VCrB4 (Pmmm)

VCrB4 was derived from VB2 (P6/mmm) by replacing 50% of the V by Cr in an ordered pattern.

Method
Structure relaxed by r2SCAN in our DFT code. Also run on that structure: PBEsol+SOC (VASP). Relaxed separately: PBEsol (our DFT code).

Computing times, on virtual CPUs of a shared AMD EPYC server
Method | k-points | One run
r2SCAN (our DFT code) | 13×13×8 | 1.7 min on 1 CPU
r2SCAN (VASP) | 13×13×8 | not given
PBEsol (our DFT code) | 13×13×8 | 73 s on 1 CPU
PBEsol+SOC (VASP) | 13×13×8 | not given
MVS (VASP) | 13×13×8 | not given
LAK (VASP) | 13×13×8 | not given
RPA@PBEsol (VASP) | n/a | not given
PBEsol+DMFT (w2dynamics) | 16×16×10 | not given
One run is the wall time to compute the 6-atom cell from scratch, at fixed geometry with those k-points, plus any analysis of its bands, orbitals and charges, which differs between methods. The RPA's time for a cell covers about twenty starts of its program, on the primitive cell and several k-meshes, which count as one run. DMFT's k-points and times are for primitive cells, which can have fewer atoms, and one run covers its bands and all the iterations of its loop.

r2SCAN tends to overstate a metal's moments. The density of states is a broadened average over interpolated bands, and can be 20% or more from the value at the Fermi level itself. The spins were started parallel, and another order may lie lower.

Structure
The crystal is orthorhombic (Pmmm). Its primitive cell in extended XYZ format, in Å:
6
Lattice="-2.9861 0 0 0 0 -3.0468 0 -5.1358 0" pbc="T T T"
B 0 -3.43 -1.523
B -1.493 -0.849 -1.523
B -1.493 -4.286 -1.523
B 0 -1.706 -1.523
Cr 0 0 0
V -1.493 -2.568 0

Properties
Property | Method and value
Formation energy (eV/atom) | r2SCAN gives −0.558, PBEsol gives −0.589
Spin moment per atom (μB) | r2SCAN gives 0.28, PBEsol gives 0.13, PBEsol+SOC gives 0.16
Volume per atom (Å³) | r2SCAN gives 7.79, PBEsol gives 7.55
Bulk modulus (GPa) | PBEsol gives 282
Density of states at E_F (states/eV per atom) | r2SCAN gives 0.34, PBEsol gives 0.52, PBEsol+SOC gives 0.50
Shear modulus (GPa) | PBEsol gives 215

It has no band gap in r2SCAN, and the states at the Fermi level are mainly V d and Cr d. The hybrid HSE06 in our DFT code has no result, as its electronic state failed the program's own checks. The hybrid HISS in our DFT code has no result, as its electronic state failed the program's own checks. Dynamical mean-field theory (PBEsol+DMFT in w2dynamics; U = 4.5 eV and J = 0.7 eV on Cr d; U = 4.9 eV and J = 0.64 eV on V d) describes the paramagnet at 600 K. Such results depend on U and J. The paramagnet is a metal whose quasiparticles are damped, so its mass enhancement is rough. It has a mass enhancement of 2.0 and unscreened d moments of up to 0.9 μB.

Experiment
A sample of this composition has been made, with a cell that fits P6/mmm (Moskowitz et al., 1954).

Stability
At 0 K, r2SCAN finds no imaginary vibration at the zone centre. The RPA's numerical error is about 5 meV per atom in a crystal with a clear gap and 15 in one without (40 in a magnetic metal), or at times three times that, so it doesn't resolve smaller differences. Its formation energies count from magnetic elements whose own energies can be 0.1 to 0.2 eV per atom off. In RPA@PBEsol (VASP), at the r2SCAN geometry and so with some strain energy, this crystal's formation energy from the elements is −0.521 eV/atom.